Monoclinic La8Sb2Te4SeS from first principles

This crystal was derived from La4SbTe2Se (P2/m) by replacing 50% of the Se by S in an ordered pattern.

Method
Structure relaxed by r2SCAN in our DFT code. Also run on that structure: the hybrid HSE06 (our DFT code). Relaxed separately: PBEsol (our DFT code) and the machine-learned potential PET-MAD-S 1.6.

Computing times, on virtual CPUs of a shared AMD EPYC server
Method | k-points | One run
r2SCAN (our DFT code) | 5×5×5 | 2.2 min on 2 CPUs
r2SCAN (VASP) | 5×5×5 | not given
PBEsol (our DFT code) | 5×5×5 | 1.7 min on 2 CPUs
r2SCAN+SOC (our DFT code) | 5×5×5 | 2.2 min on 8 CPUs
HSE06 (our DFT code) | 5×5×5 | 80 s on 16 CPUs
PET-MAD-S 1.6 | n/a | under 1 s on 1 CPU
One run is the wall time to compute the 16-atom cell from scratch, at fixed geometry with those k-points, plus any analysis of its bands, orbitals and charges, which differs between methods.

The formation energy's elemental references include the S8 molecule. HSE06 tends to make a metal's bands too wide and its moments too large, so a GGA is often nearer to measurement. The density of states is a broadened average over interpolated bands, and can be 20% or more from the value at the Fermi level itself.

Structure
Monoclinic, C2/m (No. 12), with a = 15.588 Å, b = 9.010 Å, c = 9.083 Å, β = 124.8°
S 2a (0, 0, 0)
Se 2b (0, 1/2, 0)
Sb 4e (1/4, 1/4, 0)
Te 2d (0, 1/2, 1/2), 2c (0, 0, 1/2), 4f (1/4, 1/4, 1/2)
La 8j (0.4974, 0.256, 0.226), 4i (0.2363, 0, 0.232), 4i (0.7419, 0, 0.237)

Stability
At 0 K, PET-MAD-S 1.6 finds no imaginary vibration in a supercell of 64 atoms.

Properties
Formation energy (eV/atom): r2SCAN gives −1.894, PBEsol gives −1.649, PET-MAD-S 1.6 gives −1.900
Volume per atom (Å³): r2SCAN gives 32.72, PBEsol gives 31.20, PET-MAD-S 1.6 gives 32.41
Bulk modulus (GPa): PBEsol gives 64, PET-MAD-S 1.6 gives 58
Density of states within 0.4 eV of E_F (states/eV per atom): r2SCAN gives 0.53, HSE06 gives 0.41, PBEsol gives 0.54
Shear modulus (GPa): PBEsol gives 31, PET-MAD-S 1.6 gives 29
Debye temperature from elasticity (K): PBEsol gives 231, PET-MAD-S 1.6 gives 222

It has no band gap in r2SCAN, and the states at the Fermi level are mainly La d. It has none in HSE06 either.